Relaxed structures: Zr3NbC4

In Zr3NbC4, one Nb atom in 4 was replaced by Sn or Hf. All runs used one cell of 32 atoms, in which the atoms and the lattice relaxed.

Sn substituting for Nb in Zr3NbC4 (R-3m), 1 in 4, relaxed in r2SCAN (VASP):
{"group": "R-3m", "cell": {"a": 6.608, "c": 32.296}, "sites": [["C", "6c", 0, 0, 0.1238], ["C", "6c", 0, 0, 0.3725], ["C", "18h", 0.0006, 0.5003, 0.1242], ["C", "18h", 0.01, 0.505, 0.3727], ["Nb", "9e", 0, 0.5, 0], ["Sn", "3a", 0, 0, 0], ["Zr", "3b", 0, 0, 0.5], ["Zr", "6c", 0, 0, 0.2502], ["Zr", "9d", 0, 0.5, 0.5], ["Zr", "18h", 0.0014, 0.5007, 0.251]]}

Sn substituting for Nb in Zr3NbC4 (R-3m), 1 in 4, relaxed in PBEsol (VASP):
{"group": "R-3m", "cell": {"a": 6.555, "c": 32.024}, "sites": [["C", "6c", 0, 0, 0.1239], ["C", "6c", 0, 0, 0.3725], ["C", "18h", 0.0008, 0.5004, 0.1242], ["C", "18h", 0.0107, 0.5054, 0.3728], ["Nb", "9e", 0, 0.5, 0], ["Sn", "3a", 0, 0, 0], ["Zr", "3b", 0, 0, 0.5], ["Zr", "6c", 0, 0, 0.2502], ["Zr", "9d", 0, 0.5, 0.5], ["Zr", "18h", 0.0014, 0.5007, 0.2511]]}

Hf substituting for Nb in Zr3NbC4 (R-3m), 1 in 4, relaxed in r2SCAN (VASP):
{"group": "R-3m", "cell": {"a": 6.587, "c": 32.332}, "sites": [["C", "6c", 0, 0, 0.1242], ["C", "6c", 0, 0, 0.3724], ["C", "18h", 0.0003, 0.5002, 0.1242], ["C", "18h", 0.0043, 0.5021, 0.3726], ["Hf", "3a", 0, 0, 0], ["Nb", "9e", 0, 0.5, 0], ["Zr", "3b", 0, 0, 0.5], ["Zr", "6c", 0, 0, 0.2507], ["Zr", "9d", 0, 0.5, 0.5], ["Zr", "18h", 0.0006, 0.5003, 0.251]]}

Hf substituting for Nb in Zr3NbC4 (R-3m), 1 in 4, relaxed in PBEsol (VASP):
{"group": "R-3m", "cell": {"a": 6.533, "c": 32.065}, "sites": [["C", "6c", 0, 0, 0.1242], ["C", "6c", 0, 0, 0.3724], ["C", "18h", 0.0003, 0.5002, 0.1242], ["C", "18h", 0.0046, 0.5023, 0.3727], ["Hf", "3a", 0, 0, 0], ["Nb", "9e", 0, 0.5, 0], ["Zr", "3b", 0, 0, 0.5], ["Zr", "6c", 0, 0, 0.2507], ["Zr", "9d", 0, 0.5, 0.5], ["Zr", "18h", 0.0006, 0.5003, 0.2511]]}
